Crystal record: Pr2NiGa7 (P4mm)

The starting structure is Materials Project mp-1219873.

VASP relaxed the atoms and the lattice in PBE, with PBE PAW potentials (Ni_pv, Ga_d, Pr_3), a 520 eV cutoff, Gaussian smearing of 0.1 eV and 6×6×3 k-points along the computed cell's own vectors. The spins are collinear and spin–orbit coupling is left out, so no moment has an orbital part. An atom's moment is the part within a sphere round it, so the atoms' moments needn't add up to the cell's.

Computing times, on virtual CPUs of a shared Intel Xeon server
Method | k-points | Work | Runs | Total CPU time
PBE (VASP) | 6×6×3 | 1 cell of 10 atoms, relaxed | 7 | 3.7 h
A total includes any relaxation, mostly from another method's geometry, and further runs for band edges, spin states, other properties or references, whose cells and meshes can differ.

The 4f electrons of Pr are frozen in the core, as in Pr³⁺, so no computed moment includes theirs. By Hund's rules the free ion has 3.2 μB, from spin and orbit together, and a crystal's field can lower that. The PBE formation energy is against the pure elements, each relaxed by the same method, and has no fitted corrections. In a test on known compounds, such values lay typically 0.05 eV per atom from measured enthalpies, and over 0.18 in one case of ten. It doesn't show whether the crystal is stable against other compounds.

The crystal is tetragonal, P4mm (No. 99), with a = 4.327 Å, c = 10.461 Å. These and the sites are of the conventional cell, and the computed one has 10 atoms.

Element | Site | Position | Spin moment in PBE, without the 4f electrons of Pr (μB)
Ni | 1b | 1/2, 1/2, 0.1342 | 0.00
Ga | 2c | 0, 1/2, 0.2326 | 0.00
Ga | 2c | 0, 1/2, 0.7552 | 0.00
Ga | 1a | 0, 0, 0.6183 | 0.00
Ga | 1a | 0, 0, 0.3808 | 0.00
Ga | 1b | 1/2, 1/2, 0.9110 | 0.00
Pr | 1a | 0, 0, 0.9988 | 0.00
Pr | 1b | 1/2, 1/2, 0.4814 | 0.00

Net spin moment of the 10-atom cell, without the 4f electrons of Pr: PBE gives 0.00 μB
Formation energy: PBE gives −0.546 eV/atom
Volume: PBE gives 19.59 Å³ per atom

In PBE the state given has no atom with a moment of 0.1 μB or more, and no gap or one of under 0.1 eV. Its spins started with sizes of 1.5 μB on Ni. The crystal was first relaxed from a start with parallel spins, and two other patterns of signs were then tried at that geometry. Both ended with much the same moments as the first. An order that wasn't tried may lie lower. The relaxation kept the symmetry of the atoms and their starting spins. Any distortions of under 0.02 Å were then averaged out.